Relaxed structures: NiPTe

In NiPTe, every Te atom was replaced by S or Se. Each began in the structure of NiPTe, and the atoms and the lattice relaxed within its symmetry.

NiPTe (P3m1), relaxed in r2SCAN+rVV10 (our DFT code):
{"group": "P3m1", "cell": {"a": 3.652, "c": 4.691}, "sites": [["Ni", "1a", 0, 0, 0.0384], ["P", "1b", "1/3", "2/3", 0.2275], ["Te", "1c", "2/3", "1/3", 0.7412]]}

NiPTe (P3m1), relaxed in LDA (GPAW):
{"group": "P3m1", "cell": {"a": 3.589, "c": 4.555}, "sites": [["Ni", "1a", 0, 0, 0.0388], ["P", "1b", "1/3", "2/3", 0.2368], ["Te", "1c", "2/3", "1/3", 0.7315]]}

NiPS (P3m1), unstable to distortion according to a learned potential, relaxed in rVV10 (our DFT code):
{"group": "P3m1", "cell": {"a": 3.486, "c": 4.487}, "sites": [["Ni", "1a", 0, 0, 0.0098], ["P", "1b", "1/3", "2/3", 0.2412], ["S", "1c", "2/3", "1/3", 0.7561]]}

NiPS (P3m1), unstable to distortion according to a learned potential, relaxed in BEEF-vdW (VASP):
{"group": "P3m1", "cell": {"a": 3.491, "c": 4.49}, "sites": [["Ni", "1a", 0, 0, 0.0096], ["P", "1b", "1/3", "2/3", 0.2328], ["S", "1c", "2/3", "1/3", 0.7647]]}

NiPS (P3m1), unstable to distortion according to a learned potential, relaxed in LDA (GPAW):
{"group": "P3m1", "cell": {"a": 3.297, "c": 4.228}, "sites": [["Ni", "1a", 0, 0, 0.0071], ["P", "1b", "1/3", "2/3", 0.2787], ["S", "1c", "2/3", "1/3", 0.7213]]}

NiPSe (P3m1), unstable to distortion according to a learned potential, relaxed in rVV10 (our DFT code):
{"group": "P3m1", "cell": {"a": 3.581, "c": 4.679}, "sites": [["Ni", "1a", 0, 0, 0.0247], ["P", "1b", "1/3", "2/3", 0.2308], ["Se", "1c", "2/3", "1/3", 0.7516]]}

NiPSe (P3m1), unstable to distortion according to a learned potential, relaxed in BEEF-vdW (VASP):
{"group": "P3m1", "cell": {"a": 3.583, "c": 4.682}, "sites": [["Ni", "1a", 0, 0, 0.0243], ["P", "1b", "1/3", "2/3", 0.2242], ["Se", "1c", "2/3", "1/3", 0.7586]]}

NiPSe (P3m1), unstable to distortion according to a learned potential, relaxed in LDA (GPAW):
{"group": "P3m1", "cell": {"a": 3.447, "c": 4.383}, "sites": [["Ni", "1a", 0, 0, 0.0224], ["P", "1b", "1/3", "2/3", 0.2497], ["Se", "1c", "2/3", "1/3", 0.735]]}

NiPSe (P3m1), held on the lattice of NiPTe, relaxed in r2SCAN+rVV10 (our DFT code):
{"group": "P3m1", "cell": {"a": 3.653, "c": 4.69}, "sites": [["Ni", "1a", 0, 0, 0.0232], ["P", "1b", "1/3", "2/3", 0.2114], ["Se", "1c", "2/3", "1/3", 0.7724]]}

NiPSe (P3m1), held on the lattice of NiPTe, relaxed in rVV10 (our DFT code):
{"group": "P3m1", "cell": {"a": 3.713, "c": 4.876}, "sites": [["Ni", "1a", 0, 0, 0.025], ["P", "1b", "1/3", "2/3", 0.2081], ["Se", "1c", "2/3", "1/3", 0.7739]]}

NiPSe (P3m1), held on the lattice of NiPTe, relaxed in BEEF-vdW (VASP):
{"group": "P3m1", "cell": {"a": 3.713, "c": 4.835}, "sites": [["Ni", "1a", 0, 0, 0.0243], ["P", "1b", "1/3", "2/3", 0.2045], ["Se", "1c", "2/3", "1/3", 0.7783]]}

NiPSe (P3m1), held on the lattice of NiPTe, relaxed in LDA (GPAW):
{"group": "P3m1", "cell": {"a": 3.589, "c": 4.555}, "sites": [["Ni", "1a", 0, 0, 0.0233], ["P", "1b", "1/3", "2/3", 0.2196], ["Se", "1c", "2/3", "1/3", 0.7642]]}
